Relaxed structures: Sr2NiTeO6

One point defect at a time was put into Sr2NiTeO6: O vacancy (4-fold site); Sr vacancy. The perfect cell has 30 atoms. Its lattice was held, and the atoms relaxed.

A neutral Sr vacancy in Sr2NiTeO6 (I4/m), 30-atom cell, spin-polarized, not the ground state, relaxed in r2SCAN (VASP):
{"group": "I-4", "cell": {"a": 5.552, "c": 24.078}, "sites": [["Ni", "2b", 0, 0, 0.5], ["Ni", "4e", 0, 0, 0.1726], ["O", "4e", 0, 0, 0.0802], ["O", "4e", 0, 0, 0.2525], ["O", "4e", 0, 0, 0.4132], ["O", "8g", 0.2015, 0.2833, 0.9993], ["O", "8g", 0.2105, 0.2746, 0.3351], ["O", "8g", 0.2239, 0.262, 0.6645], ["Sr", "2c", 0, 0.5, 0.25], ["Sr", "4f", 0, 0.5, 0.0841], ["Sr", "4f", 0, 0.5, 0.5869], ["Te", "2a", 0, 0, 0], ["Te", "4e", 0, 0, 0.3324]]}

A neutral Sr vacancy in Sr2NiTeO6 (I4/m), 30-atom cell, spin-polarized, not the ground state, relaxed in PBEsol (VASP) (doubtful):
{"group": "I-4", "cell": {"a": 5.514, "c": 24.212}, "sites": [["Ni", "2b", 0, 0, 0.5], ["Ni", "4e", 0, 0, 0.1727], ["O", "4e", 0, 0, 0.0797], ["O", "4e", 0, 0, 0.2525], ["O", "4e", 0, 0, 0.4142], ["O", "8g", 0.2047, 0.293, 0.999], ["O", "8g", 0.2224, 0.2776, 0.3361], ["O", "8g", 0.2399, 0.2597, 0.6611], ["Sr", "2c", 0, 0.5, 0.25], ["Sr", "4f", 0, 0.5, 0.0848], ["Sr", "4f", 0, 0.5, 0.5872], ["Te", "2a", 0, 0, 0], ["Te", "4e", 0, 0, 0.3315]]}
